Relaxed structures: TaNbN2

In TaNbN2, every N atom was replaced by C or P. Each began in the structure of TaNbN2, and the atoms and the lattice relaxed within its symmetry.

TaNbN2 (P4/mmm), unstable to distortion according to a learned potential, relaxed in r2SCAN (VASP):
{"group": "P4/mmm", "cell": {"a": 3.117, "c": 4.405}, "sites": [["N", "1a", 0, 0, 0], ["N", "1d", 0.5, 0.5, 0.5], ["Nb", "1c", 0.5, 0.5, 0], ["Ta", "1b", 0, 0, 0.5]]}

TaNbC2 (P4/mmm), held on the lattice of TaNbN2, relaxed in r2SCAN (VASP):
{"group": "P4/mmm", "cell": {"a": 3.117, "c": 4.405}, "sites": [["C", "1a", 0, 0, 0], ["C", "1d", 0.5, 0.5, 0.5], ["Nb", "1c", 0.5, 0.5, 0], ["Ta", "1b", 0, 0, 0.5]]}
